Relaxed structures: Au3Ag3Al2

In Au3Ag3Al2, every Au atom was replaced by Cu, Zn or Cd. Each began in the structure of Au3Ag3Al2, and the atoms and the lattice relaxed within its symmetry.

Cu3Ag3Al2 (P-62m), relaxed in PBEsol:
{"group": "P-62m", "cell": {"a": 6.904, "c": 2.765}, "sites": [["Ag", "3f", 0, 0.2404, 0], ["Al", "2c", "1/3", "2/3", 0], ["Cu", "3g", 0, 0.6065, 0.5]]}

Zn3Ag3Al2 (P-62m), relaxed in PBEsol (doubtful: two programs disagree under PBEsol):
{"group": "P-62m", "cell": {"a": 7.227, "c": 2.803}, "sites": [["Ag", "3f", 0, 0.2444, 0], ["Al", "2c", "1/3", "2/3", 0], ["Zn", "3g", 0, 0.6267, 0.5]]}

Cd3Ag3Al2 (P-62m), relaxed in PBEsol (doubtful: two programs disagree under PBEsol):
{"group": "P-62m", "cell": {"a": 7.829, "c": 2.87}, "sites": [["Ag", "3f", 0, 0.3297, 0], ["Al", "2c", "1/3", "2/3", 0], ["Cd", "3g", 0, 0.6867, 0.5]]}

Cu3Ag3Al2 (P-62m), held on the lattice of Au3Ag3Al2, relaxed in r2SCAN (doubtful: two programs disagree under PBEsol):
{"group": "P-62m", "cell": {"a": 7.344, "c": 2.893}, "sites": [["Ag", "3f", 0, 0.2442, 0], ["Al", "2c", "1/3", "2/3", 0], ["Cu", "3g", 0, 0.6051, 0.5]]}

Cu3Ag3Al2 (P-62m), held on the lattice of Au3Ag3Al2, relaxed in PBEsol (doubtful: two programs disagree under PBEsol):
{"group": "P-62m", "cell": {"a": 7.223, "c": 2.919}, "sites": [["Ag", "3f", 0, 0.2444, 0], ["Al", "2c", "1/3", "2/3", 0], ["Cu", "3g", 0, 0.6089, 0.5]]}
